B2Al2Sb3As (R3m)

B2Al2Sb3As was modelled from Ga2Al2P3As (R3m; itself made from GaP by substitution) by replacing P by Sb, then replacing Ga by B.

Method
We optimised the atoms and lattice with plane-wave PBE in our DFT code, keeping the symmetry. For comparison we relaxed it with the machine-learned potential PET-OMAD-S.

Computing times, on virtual CPUs of a shared Intel Xeon (Granite Rapids) server
Method | k-points | One run
PBE (our DFT code) | 9×9×9 | 2.7 min on 1 CPU
TPSS (VASP) | 9×9×9 | not given
HSEsol (our DFT code) | 5×5×5 | 4 min on 2 CPUs
PET-OMAD-S | n/a | under 1 s on 1 CPU
One run is the wall time to compute the 8-atom cell from scratch, at fixed geometry with those k-points, plus any analysis of its bands, orbitals and charges, which differs between methods.

The density of states is a broadened average over interpolated bands, and can be 20% or more from the value at the Fermi level itself.

Properties
Property | Method and value
Formation energy (eV/atom) | PBE gives 0.306, PET-OMAD-S gives 0.311
Volume per atom (Å³) | PBE gives 22.83, PET-OMAD-S gives 21.91
Bulk modulus (GPa) | PET-OMAD-S gives 68
Density of states at E_F (states/eV per atom) | PBE gives 0.09
Highest phonon at Γ (cm⁻¹) | PBE gives 567, PET-OMAD-S gives 583

It has no band gap in PBE.

Stability
At 0 K, PBE finds no imaginary vibration at the zone centre. In PBE it is unstable against its elements.

Structure
data_B2Al2Sb3As
_symmetry_space_group_name_H-M 'R3m'
_symmetry_Int_Tables_number 160
_cell_length_a 3.981
_cell_length_b 3.981
_cell_length_c 39.926
_cell_angle_alpha 90
_cell_angle_beta 90
_cell_angle_gamma 120
loop_
_atom_site_label
_atom_site_fract_x
_atom_site_fract_y
_atom_site_fract_z
Al1 0 0 0.0092
Al2 0 0 0.2473
Sb1 0 0 0.81
Sb2 0 0 0.5518
Sb3 0 0 0.3136
B1 0 0 0.7528
B2 0 0 0.4942
As1 0 0 0.0712